Crystal record: PrNi5Sn (P63/mmc)

The starting structure is Materials Project mp-1193428.

VASP relaxed the atoms and the lattice in PBE, with PBE PAW potentials (Ni_pv, Sn_d, Pr_3), a 520 eV cutoff, Gaussian smearing of 0.1 eV and 6×6×2 k-points along the computed cell's own vectors. The spins are collinear and spin–orbit coupling is left out, so no moment has an orbital part. An atom's moment is the part within a sphere round it, so the atoms' moments needn't add up to the cell's.

Computing times, on virtual CPUs of a shared Intel Xeon server
Method | k-points | Work | Runs | Total CPU time
PBE (VASP) | 6×6×2 | 1 cell of 28 atoms, relaxed | 2 | 4.5 h
A total includes any relaxation, mostly from another method's geometry, and further runs for band edges, spin states, other properties or references, whose cells and meshes can differ.

The 4f electrons of Pr are frozen in the core, as in Pr³⁺, so no computed moment includes theirs. By Hund's rules the free ion has 3.2 μB, from spin and orbit together, and a crystal's field can lower that. The PBE formation energy is against the pure elements, each relaxed by the same method, and has no fitted corrections. In a test on known compounds, such values lay typically 0.05 eV per atom from measured enthalpies, and over 0.18 in one case of ten. It doesn't show whether the crystal is stable against other compounds.

Property | Method and value
Net spin moment of the 28-atom cell, without the 4f electrons of Pr | PBE gives 0.30 μB
Formation energy | PBE gives −0.319 eV/atom
Volume | PBE gives 14.85 Å³ per atom

In PBE the state given has no atom with a moment of 0.1 μB or more, and no gap or one of under 0.1 eV. Its spins started with sizes of 1.5 μB on Ni. The crystal was relaxed from a start with parallel spins. No antiparallel start was tried, and one might keep its moments. The relaxation kept the symmetry of the atoms and their starting spins. Any distortions of under 0.02 Å were then averaged out.

The crystal is hexagonal, P63/mmc (No. 194), with a = 4.930 Å, c = 19.751 Å. These and the sites are of the conventional cell, and the computed one has 28 atoms.

Element | Site | Position | Spin moment in PBE, without the 4f electrons of Pr (μB)
Ni | 12k | 0.3323, 0.1662, 0.1463 | 0.02
Ni | 4f | 2/3, 1/3, 0.0438 | 0.00
Ni | 2d | 2/3, 1/3, 1/4 | 0.03
Ni | 2b | 0, 0, 1/4 | 0.03
Sn | 4f | 1/3, 2/3, 0.0874 | 0.00
Pr | 2c | 1/3, 2/3, 1/4 | 0.00
Pr | 2a | 0, 0, 0 | 0.00

The measured lattice constant a is 4.909 Å at 2 K (Penc et al., 2016; one of 2 reports), while PBE gives 4.930 Å. The measured lattice constant c is 19.743 Å at 2 K (Penc et al., 2016; one of 2 reports), while PBE gives 19.751 Å.